Relaxed structures: Pd3Cd3Sb2

Biaxial strain was applied to Pd3Cd3Sb2 in the (010) plane. Positive strain is tensile. Indices refer to the conventional cell of the ordered crystal (Pm). The atoms and the rest of the lattice relaxed, so that the only stress is the imposed one.

Pd3Cd3Sb2 (Pm), +1% biaxial strain in the (010) plane, relaxed in PBEsol (VASP):
{"group": "Pm", "cell": {"a": 5.477, "b": 4.415, "c": 6.658, "beta": 106.04}, "sites": [["Cd", "1a", 0.1601, 0, 0.7756], ["Cd", "1a", 0.6841, 0, 0.4207], ["Cd", "1b", 0.2979, 0.5, 0.0797], ["Pd", "1a", 0.1512, 0, 0.3093], ["Pd", "1b", 0.8303, 0.5, 0.2004], ["Pd", "1b", 0.8424, 0.5, 0.7195], ["Sb", "1a", 0.7169, 0, 0.9592], ["Sb", "1b", 0.3173, 0.5, 0.5357]]}

Pd3Cd3Sb2 (Pm), +2% biaxial strain in the (010) plane, relaxed in PBEsol (VASP):
{"group": "Pm", "cell": {"a": 5.531, "b": 4.356, "c": 6.723, "beta": 106.04}, "sites": [["Cd", "1a", 0.1591, 0, 0.7714], ["Cd", "1a", 0.6862, 0, 0.4208], ["Cd", "1b", 0.2959, 0.5, 0.0791], ["Pd", "1a", 0.151, 0, 0.3097], ["Pd", "1b", 0.8281, 0.5, 0.1987], ["Pd", "1b", 0.8386, 0.5, 0.7276], ["Sb", "1a", 0.7152, 0, 0.9589], ["Sb", "1b", 0.3258, 0.5, 0.5338]]}

Pd3Cd3Sb2 (Pm), +3% biaxial strain in the (010) plane, relaxed in PBEsol (VASP):
{"group": "Pm", "cell": {"a": 5.585, "b": 4.301, "c": 6.789, "beta": 106.04}, "sites": [["Cd", "1a", 0.158, 0, 0.7673], ["Cd", "1a", 0.6887, 0, 0.4211], ["Cd", "1b", 0.2938, 0.5, 0.0787], ["Pd", "1a", 0.1507, 0, 0.3108], ["Pd", "1b", 0.8262, 0.5, 0.1967], ["Pd", "1b", 0.8359, 0.5, 0.7348], ["Sb", "1a", 0.7125, 0, 0.9585], ["Sb", "1b", 0.3343, 0.5, 0.5322]]}

Pd3Cd3Sb2 (Pm), +3% biaxial strain in the (010) plane, other dimensions held, relaxed in PBEsol (VASP):
{"group": "Pm", "cell": {"a": 5.585, "b": 4.474, "c": 6.789, "beta": 106.04}, "sites": [["Cd", "1a", 0.1567, 0, 0.7682], ["Cd", "1a", 0.6851, 0, 0.4203], ["Cd", "1b", 0.2939, 0.5, 0.0775], ["Pd", "1a", 0.1489, 0, 0.3143], ["Pd", "1b", 0.8297, 0.5, 0.1957], ["Pd", "1b", 0.8405, 0.5, 0.7307], ["Sb", "1a", 0.7199, 0, 0.9636], ["Sb", "1b", 0.3254, 0.5, 0.5298]]}
